Relaxed structures: CsRbKCrF6

One point defect at a time was put into CsRbKCrF6: Rb vacancy; Cs-on-Rb antisite. The perfect cell has 40 atoms. Its lattice was held, and the atoms relaxed.

CsRbKCrF6 (F-43m), spin-polarized, relaxed in r2SCAN (VASP):
{"group": "F-43m", "cell": {"a": 8.904}, "sites": [["Cr", "4a", 0, 0, 0], ["Cs", "4c", 0.25, 0.25, 0.25], ["F", "24f", 0, 0, 0.2157], ["K", "4b", 0, 0, 0.5], ["Rb", "4d", 0.25, 0.25, 0.75]]}

A neutral Rb vacancy in CsRbKCrF6 (F-43m), 40-atom cell, spin-polarized, relaxed in r2SCAN (VASP):
{"group": "P-43m", "cell": {"a": 8.904}, "sites": [["Cr", "4e", 0.2577, 0.2577, 0.2577], ["Cs", "1b", 0.5, 0.5, 0.5], ["Cs", "3d", 0, 0, 0.5], ["F", "12i", 0.0451, 0.2628, 0.2628], ["F", "12i", 0.2561, 0.2561, 0.4715], ["K", "4e", 0.2386, 0.2386, 0.7614], ["Rb", "3c", 0, 0.5, 0.5]]}

A neutral Rb vacancy in CsRbKCrF6 (F-43m), 40-atom cell, spin-polarized, relaxed in PBEsol (Quantum ESPRESSO):
{"group": "P-43m", "cell": {"a": 8.862}, "sites": [["Cr", "4e", 0.2578, 0.2578, 0.2578], ["Cs", "1b", 0.5, 0.5, 0.5], ["Cs", "3d", 0, 0, 0.5], ["F", "12i", 0.0451, 0.263, 0.263], ["F", "12i", 0.2559, 0.2559, 0.4717], ["K", "4e", 0.2382, 0.2382, 0.7618], ["Rb", "3c", 0, 0.5, 0.5]]}

A neutral Cs-on-Rb antisite in CsRbKCrF6 (F-43m), 40-atom cell, spin-polarized, relaxed in r2SCAN (VASP):
{"group": "P-43m", "cell": {"a": 8.904}, "sites": [["Cr", "4e", 0.2521, 0.2521, 0.2521], ["Cs", "1a", 0, 0, 0], ["Cs", "1b", 0.5, 0.5, 0.5], ["Cs", "3d", 0, 0, 0.5], ["F", "12i", 0.0361, 0.2532, 0.2532], ["F", "12i", 0.2513, 0.2513, 0.4674], ["K", "4e", 0.2491, 0.2491, 0.7509], ["Rb", "3c", 0, 0.5, 0.5]]}

A neutral Cs-on-Rb antisite in CsRbKCrF6 (F-43m), 40-atom cell, spin-polarized, relaxed in PBEsol (Quantum ESPRESSO):
{"group": "P-43m", "cell": {"a": 8.862}, "sites": [["Cr", "4e", 0.2516, 0.2516, 0.2516], ["Cs", "1a", 0, 0, 0], ["Cs", "1b", 0.5, 0.5, 0.5], ["Cs", "3d", 0, 0, 0.5], ["F", "12i", 0.0356, 0.2526, 0.2526], ["F", "12i", 0.2511, 0.2511, 0.4671], ["K", "4e", 0.2495, 0.2495, 0.7505], ["Rb", "3c", 0, 0.5, 0.5]]}
